Relaxed structures: LaTaN2O

One point defect at a time was put into LaTaN2O: N vacancy (4-fold site); N vacancy (5-fold site); Ta vacancy. The perfect cell has 40 atoms. Its lattice was held, and the atoms relaxed.

LaTaN2O (Pmc21), relaxed in r2SCAN:
{"group": "Pmc2_1", "cell": {"a": 8.152, "b": 5.702, "c": 5.735}, "sites": [["La", "2a", 0, 0.2415, 0.4654], ["La", "2b", 0.5, 0.2534, 0.4504], ["N", "2a", 0, 0.2324, 0.9979], ["N", "2b", 0.5, 0.3089, 0.0076], ["N", "4c", 0.2692, 0.0393, 0.7013], ["O", "4c", 0.234, 0.4462, 0.3064], ["Ta", "4c", 0.2527, 0.2397, 0.9698]]}

LaTaN2O (Pmc21), relaxed in PBEsol:
{"group": "Pmc2_1", "cell": {"a": 8.118, "b": 5.668, "c": 5.687}, "sites": [["La", "2a", 0, 0.2361, 0.4678], ["La", "2b", 0.5, 0.2502, 0.4493], ["N", "2a", 0, 0.2278, 0.9967], ["N", "2b", 0.5, 0.3135, 0.0083], ["N", "4c", 0.2712, 0.0406, 0.6985], ["O", "4c", 0.2324, 0.4418, 0.3079], ["Ta", "4c", 0.253, 0.2422, 0.9707]]}

A neutral N vacancy (4-fold site) in LaTaN2O (Pmc21), 40-atom cell, relaxed in r2SCAN:
39
Lattice="0 5.7017 5.7346 0 -5.7017 5.7346 8.1519 0 0" pbc="T T T"
N 2.252 -0.197 1.175
N 5.9 -0.197 1.175
N 0 -1.542 2.513
Ta 2.05 -1.35 2.741
Ta 6.102 -1.35 2.741
La 0 1.477 2.66
La 4.076 1.289 2.756
N 4.076 -1.512 3.067
N 1.859 0.227 4.038
N 6.293 0.227 4.038
O 1.829 -2.551 4.565
O 6.323 -2.551 4.565
O 1.904 3.176 4.591
O 6.248 3.176 4.591
N 4.076 -4.087 5.377
N 4.076 1.6 5.43
Ta 2.052 -4.336 5.607
Ta 6.1 -4.336 5.607
La 4.076 -1.535 5.558
La 0 -1.283 5.557
Ta 2.042 1.385 5.607
Ta 6.11 1.385 5.607
La 4.076 4.198 5.569
La 0 4.378 5.64
N 0 -4.266 5.911
N 0 1.479 5.946
N 2.252 -0.226 6.914
N 5.9 -0.226 6.914
O 2.264 -3.119 7.448
O 5.888 -3.119 7.448
O 2.186 2.554 7.454
O 5.966 2.554 7.454
N 0 -1.628 8.291
La 0 1.603 8.433
Ta 1.96 -1.34 8.455
Ta 6.192 -1.34 8.455
La 4.076 1.387 8.478
N 1.941 0.191 9.761
N 6.211 0.191 9.761

A neutral N vacancy (4-fold site) in LaTaN2O (Pmc21), 40-atom cell, relaxed in PBEsol:
39
Lattice="0 5.6683 5.687 0 -5.6683 5.687 8.1177 0 0" pbc="T T T"
N 2.26 -0.211 1.149
N 5.858 -0.211 1.149
N 0 -1.528 2.466
La 0 1.474 2.641
Ta 2.036 -1.356 2.724
Ta 6.081 -1.356 2.724
La 4.059 1.247 2.74
N 4.059 -1.531 3.033
N 1.859 0.234 3.99
N 6.258 0.234 3.99
O 1.803 -2.513 4.542
O 6.315 -2.513 4.542
O 1.885 3.182 4.563
O 6.233 3.182 4.563
N 4.059 -4.042 5.313
N 4.059 1.619 5.371
La 4.059 -1.514 5.5
La 0 -1.226 5.523
La 4.059 4.193 5.524
Ta 2.046 -4.294 5.572
Ta 6.071 -4.294 5.572
Ta 2.036 1.393 5.569
Ta 6.081 1.393 5.569
La 0 4.397 5.597
N 0 -4.272 5.86
N 0 1.449 5.899
N 2.263 -0.239 6.837
N 5.855 -0.239 6.837
O 2.244 -3.137 7.404
O 5.873 -3.137 7.404
O 2.163 2.503 7.415
O 5.954 2.503 7.415
N 0 -1.612 8.193
Ta 1.954 -1.343 8.388
Ta 6.163 -1.343 8.388
La 4.059 1.363 8.411
La 0 1.587 8.377
N 1.943 0.198 9.666
N 6.174 0.198 9.666

A neutral N vacancy (5-fold site) in LaTaN2O (Pmc21), 40-atom cell, relaxed in r2SCAN:
39
Lattice="0 5.7017 5.7346 0 -5.7017 5.7346 8.1519 0 0" pbc="T T T"
N 2.284 -0.199 1.181
N 5.871 -0.228 1.151
N 0 -1.345 2.588
La 4.098 1.421 2.595
Ta 2.068 -1.373 2.727
Ta 6.097 -1.363 2.724
La 8.133 1.403 2.681
N 4.077 -1.743 2.953
N 6.062 0.221 4.023
N 2.088 0.147 4.133
O 1.801 -2.589 4.549
O 6.331 -2.548 4.593
O 6.303 3.148 4.592
O 1.826 3.159 4.566
La 4.083 -1.428 5.452
La 4.118 4.27 5.484
Ta 2.059 -4.324 5.596
Ta 6.101 -4.319 5.588
N 4.078 -3.937 5.63
La 0.009 -1.316 5.618
Ta 2.044 1.433 5.593
Ta 6.114 1.368 5.61
N 4.055 1.698 5.679
La 8.105 4.411 5.694
N 8.15 -4.424 5.829
N 0.016 1.291 5.849
N 5.905 -0.239 6.869
O 1.981 -3.119 7.427
O 6.173 -3.196 7.498
O 1.993 2.514 7.459
O 6.171 2.518 7.475
N 0.02 -1.318 8.315
Ta 6.108 -1.35 8.433
La 4.089 1.432 8.386
La 0.018 1.433 8.458
N 4.05 -1.683 8.613
Ta 2.037 -1.416 8.557
N 2.103 0.212 9.74
N 6.055 0.208 9.766

A neutral N vacancy (5-fold site) in LaTaN2O (Pmc21), 40-atom cell, relaxed in PBEsol:
39
Lattice="0 5.6683 5.687 0 -5.6683 5.687 8.1177 0 0" pbc="T T T"
N 5.836 -0.234 1.126
N 2.286 -0.207 1.159
N 0.001 -1.324 2.546
La 4.079 1.392 2.578
Ta 2.06 -1.382 2.71
Ta 6.071 -1.37 2.703
La 8.102 1.364 2.672
N 4.061 -1.749 2.926
N 6.034 0.225 3.977
N 2.083 0.147 4.096
O 1.784 -2.547 4.527
O 1.809 3.163 4.541
O 6.309 -2.508 4.562
O 6.285 3.154 4.559
La 4.069 -1.403 5.394
La 4.097 4.263 5.425
Ta 2.051 -4.286 5.556
Ta 6.075 -4.279 5.552
N 4.061 -3.892 5.572
La 0.001 -1.28 5.564
Ta 2.036 1.439 5.562
Ta 6.085 1.376 5.571
N 4.039 1.711 5.622
La 8.072 4.413 5.646
N 8.117 -4.398 5.779
N 0.015 1.28 5.799
N 5.865 -0.245 6.794
O 1.973 -3.138 7.395
O 1.984 2.464 7.421
O 6.15 2.474 7.432
O 6.15 -3.208 7.453
N 0.021 -1.293 8.211
La 4.079 1.406 8.326
Ta 6.085 -1.356 8.364
La 0.017 1.395 8.397
N 4.035 -1.68 8.531
Ta 2.029 -1.42 8.481
N 2.097 0.215 9.65
N 6.033 0.213 9.672

A neutral Ta vacancy in LaTaN2O (Pmc21), 40-atom cell, spin-polarized, relaxed in r2SCAN:
39
Lattice="0 5.7017 5.7346 0 -5.7017 5.7346 8.1519 0 0" pbc="T T T"
N 2.314 -0.233 1.163
N 5.83 -0.203 1.173
La 4.03 1.421 2.581
Ta 6.05 -1.358 2.733
N 0.013 -1.115 2.749
Ta 1.998 -1.335 2.771
La 0.045 1.506 2.89
N 4.086 -1.816 2.983
N 5.863 0.201 4.034
N 2.268 0.259 4.008
O 6.445 -2.642 4.533
O 6.342 3.059 4.458
O 1.781 -2.567 4.558
O 1.768 3.121 4.719
La 3.918 4.301 5.291
N 0.01 -4.684 5.528
Ta 6.043 -4.357 5.583
La 4.041 -1.475 5.568
Ta 6.092 1.318 5.611
Ta 2.031 1.389 5.613
Ta 1.96 -4.336 5.697
N 4.08 -3.92 5.728
N 8.145 1.137 5.674
N 4.081 1.825 5.723
La 8.124 4.238 5.734
La 0.105 -1.455 5.905
N 5.847 -0.197 6.896
N 2.439 -0.114 6.876
O 1.694 -3.186 7.286
O 6.441 -3.101 7.321
O 6.383 2.628 7.379
O 1.822 2.609 7.462
La 4.012 1.385 8.298
N 4.18 -1.873 8.483
Ta 6.18 -1.332 8.486
N 8.082 -1.06 8.484
La 0.054 1.427 8.624
N 5.819 0.183 9.755
N 2.412 0.325 9.76

A neutral Ta vacancy in LaTaN2O (Pmc21), 40-atom cell, spin-polarized, relaxed in PBEsol (doubtful):
39
Lattice="0 5.6683 5.687 0 -5.6683 5.687 8.1177 0 0" pbc="T T T"
N 2.315 -0.246 1.131
N 5.784 -0.222 1.139
La 4.015 1.443 2.546
Ta 2.029 -1.351 2.745
Ta 6.028 -1.367 2.717
N 0.014 -1.095 2.709
La 0.056 1.426 2.878
N 4.067 -1.849 2.96
N 2.302 0.246 3.975
N 5.81 0.241 3.966
O 1.777 -2.53 4.532
O 6.294 3.104 4.476
O 6.385 -2.556 4.551
O 1.806 3.105 4.663
La 3.91 4.278 5.218
N 8.106 -4.618 5.501
Ta 6.055 -4.321 5.54
La 4.028 -1.424 5.512
Ta 1.997 -4.3 5.608
N 0.005 1.151 5.588
Ta 6.062 1.334 5.562
Ta 2.047 1.383 5.584
N 4.053 -3.875 5.674
N 4.074 1.829 5.734
La 0.006 4.232 5.664
La 0.126 -1.439 5.897
N 2.308 -0.158 6.834
N 5.9 -0.212 6.808
O 1.69 -3.203 7.244
O 6.382 -3.133 7.328
O 6.371 2.583 7.348
O 1.812 2.568 7.402
La 3.991 1.332 8.248
N 4.15 -1.738 8.331
Ta 6.093 -1.389 8.415
N 8.031 -1.061 8.422
La 0.062 1.352 8.532
N 5.81 0.206 9.663
N 2.315 0.308 9.655
